Relaxed structures: LuGa3

In LuGa3, every Ga atom was replaced by Al, In or Tl. Each began in the structure of LuGa3, and the atoms and the lattice relaxed within its symmetry.

LuGa3 (Pm-3m), relaxed in rSCAN (GPAW):
{"group": "Pm-3m", "cell": {"a": 4.16}, "sites": [["Ga", "3c", 0, 0.5, 0.5], ["Lu", "1a", 0, 0, 0]]}

LuAl3 (Pm-3m), relaxed in PBE (VASP):
{"group": "Pm-3m", "cell": {"a": 4.192}, "sites": [["Al", "3c", 0, 0.5, 0.5], ["Lu", "1a", 0, 0, 0]]}

LuAl3 (Pm-3m), relaxed in rSCAN (GPAW):
{"group": "Pm-3m", "cell": {"a": 4.165}, "sites": [["Al", "3c", 0, 0.5, 0.5], ["Lu", "1a", 0, 0, 0]]}

LuIn3 (Pm-3m), relaxed in rSCAN (GPAW):
{"group": "Pm-3m", "cell": {"a": 4.554}, "sites": [["In", "3c", 0, 0.5, 0.5], ["Lu", "1a", 0, 0, 0]]}

LuTl3 (Pm-3m), relaxed in rSCAN (GPAW):
{"group": "Pm-3m", "cell": {"a": 4.687}, "sites": [["Lu", "1a", 0, 0, 0], ["Tl", "3c", 0, 0.5, 0.5]]}

LuAl3 (Pm-3m), held on the lattice of LuGa3, relaxed in PBE (VASP):
{"group": "Pm-3m", "cell": {"a": 4.219}, "sites": [["Al", "3c", 0, 0.5, 0.5], ["Lu", "1a", 0, 0, 0]]}

LuAl3 (Pm-3m), held on the lattice of LuGa3, relaxed in rSCAN (GPAW):
{"group": "Pm-3m", "cell": {"a": 4.161}, "sites": [["Al", "3c", 0, 0.5, 0.5], ["Lu", "1a", 0, 0, 0]]}
